Cubic BiNi3F12 from first principles

The starting structure is that of Cu3SbF12 (Im-3m), with Cu replaced by Ni, and Sb replaced by Bi.

VASP relaxed the atoms and the lattice in PBE+U, with PBE PAW potentials (F, Ni_pv, Bi), a 520 eV cutoff, Gaussian smearing of 0.05 eV, U = 6.2 eV on Ni d and 4×4×4 k-points along the computed cell's own vectors. r2SCAN was run once at that geometry, with no U, from the same starting spins. The spins are collinear and spin–orbit coupling is left out, so no moment has an orbital part. An atom's moment is the part within a sphere round it, so the atoms' moments needn't add up to the cell's. In a test, such moments on V to Ni lay typically 0.2 to 0.4 μB from measured ordered moments. In a test, a search of spin orders like the one below ended with antiparallel spins for three in four known antiferromagnets, and with parallel ones for seven in eight ferromagnets.

Computing times, on virtual CPUs of a shared Intel Xeon server
Method | k-points | Work | Runs | Total CPU time
PBE+U (VASP) | 4×4×4 | 1 cell of 16 atoms, relaxed | 10 | 7.3 h
r2SCAN (VASP) | 4×4×4 | 1 cell of 16 atoms, fixed geometry | 1 | 38 min
A total includes any relaxation, mostly from another method's geometry, and further runs for band edges, spin states, other properties or references, whose cells and meshes can differ.

A machine-learned potential finds that the relaxed structure, once disturbed, distorts and gains about 45 meV per atom or more. In a metal, r2SCAN tends to overstate moments. The PBE+U formation energy is against the pure elements, each relaxed by the same method but with no U on Ni. It includes the fitted corrections of Wang et al. (2021) that the Materials Project uses: −0.462 eV for each F and −2.541 eV for each Ni. In a test on known compounds, such values lay typically 0.05 eV per atom from measured enthalpies, and over 0.18 in one case of ten. It doesn't show whether the crystal is stable against other compounds.

Property | Method and value
Net spin moment of the 16-atom cell | PBE+U gives 4.99 μB, r2SCAN gives 6.41 μB
Formation energy | PBE+U gives −2.068 eV/atom
Volume | PBE+U gives 15.95 Å³ per atom

In PBE+U the state given has parallel spins, and no gap or one of under 0.1 eV. Its spins started with sizes of 3 μB on Ni. The crystal was first relaxed from a start with parallel spins, and one other pattern of signs was then tried at that geometry. The first state is the one given. The other had antiparallel spins that don't cancel, with a net moment of 1.22 μB for this cell, and lay 90 meV per atom of Ni above it. An order that wasn't tried may lie lower. The relaxation kept the symmetry of the atoms and their starting spins. Any distortions of under 0.02 Å were then averaged out. r2SCAN reached another spin state than PBE+U did.

The crystal is cubic (Im-3m). Its 16-atom cell in JSON:
{"lattice_angstrom": [[-3.9962, 3.9962, 3.9962], [3.9962, -3.9962, 3.9962], [3.9962, 3.9962, -3.9962]], "species": ["F", "F", "F", "F", "F", "F", "F", "F", "F", "F", "F", "F", "Ni", "Ni", "Ni", "Bi"], "fractional": [[0.25, 0.5, 0.75], [0.2531, 0.2531, 0.0], [0.0, 0.7469, 0.7469], [0.0, 0.2531, 0.2531], [0.2531, 0.0, 0.2531], [0.7469, 0.7469, 0.0], [0.7469, 0.0, 0.7469], [0.75, 0.5, 0.25], [0.5, 0.75, 0.25], [0.5, 0.25, 0.75], [0.75, 0.25, 0.5], [0.25, 0.75, 0.5], [0.5, 0.5, 0.0], [0.0, 0.5, 0.5], [0.5, 0.0, 0.5], [0.0, 0.0, 0.0]]}

Spin moments in μB, in the same order of atoms:
PBE+U: −0.06 0.02 0.02 0.02 0.02 0.02 0.02 −0.06 −0.06 −0.06 −0.06 −0.06 1.72 1.72 1.72 0.07
r2SCAN: 0.12 0.00 0.00 0.00 0.00 0.00 0.00 0.12 0.12 0.12 0.12 0.12 1.88 1.88 1.88 −0.01